Crystal record: PdNiSi2 (P4mm)

The starting structure is that of NiSi (Pmmn), with 1/2 of the Ni replaced by Pd in one ordered arrangement.

How was it computed?
PBEsol: plane-wave DFT (VASP), gave the structure
PET-OMat-S: machine-learned potential, relaxed for itself
r2SCAN: meta-GGA DFT (VASP), relaxed for itself
RPBE: plane-wave DFT (GPAW), relaxed for itself

Computing times, on virtual CPUs of a shared server
Method | k-points | One run
PBEsol (VASP) | 11×11×7 | not given
RPBE (GPAW) | 11×11×7 | 88 s on 2 CPUs
r2SCAN (VASP) | 11×11×7 | not given
PET-OMat-S | n/a | 1.3 s on 1 CPU
One run is the wall time to compute the 4-atom cell from scratch, at fixed geometry with those k-points, plus any analysis of its bands, orbitals and charges, which differs between methods.

The density of states is a broadened average over interpolated bands, and can be 20% or more from the value at the Fermi level itself. The properties listed below are for a state with no moment on Ni. The Fermi velocity is from interpolated bands, which at times puts it 10 to 20% too low.

Where are the atoms?
The crystal is tetragonal (P4mm). Its primitive cell in extended XYZ format, in Å:
4
Lattice="3.2218 0 0 0 3.2218 0 0 0 4.8927" pbc="T T T"
Si 0 0 0.794
Si 1.611 1.611 4.186
Ni 1.611 1.611 1.602
Pd 0 0 3.204

What does the calculation predict?
Property | PBEsol | PET-OMat-S | r2SCAN | RPBE
Formation energy (eV/atom) | −0.528 | −0.434 | −0.386 | −0.388
Volume per atom (Å³) | 12.70 | 13.02 | 12.84 | 13.45
Bulk modulus (GPa) | 179 | 160 | n/a | n/a
Density of states at E_F (states/eV per atom) | 0.28 | n/a | 0.27 | 0.31
Shear modulus (GPa) | 43 | 53 | n/a | n/a
Highest phonon at Γ (cm⁻¹) | 393 | 374 | n/a | n/a
Mean Fermi velocity (10⁵ m/s) | 6.2 | n/a | 6.5 | 6.0

It has no band gap in PBEsol.

What is known of its stability?
At 0 K, PBEsol finds no imaginary vibration at the zone centre.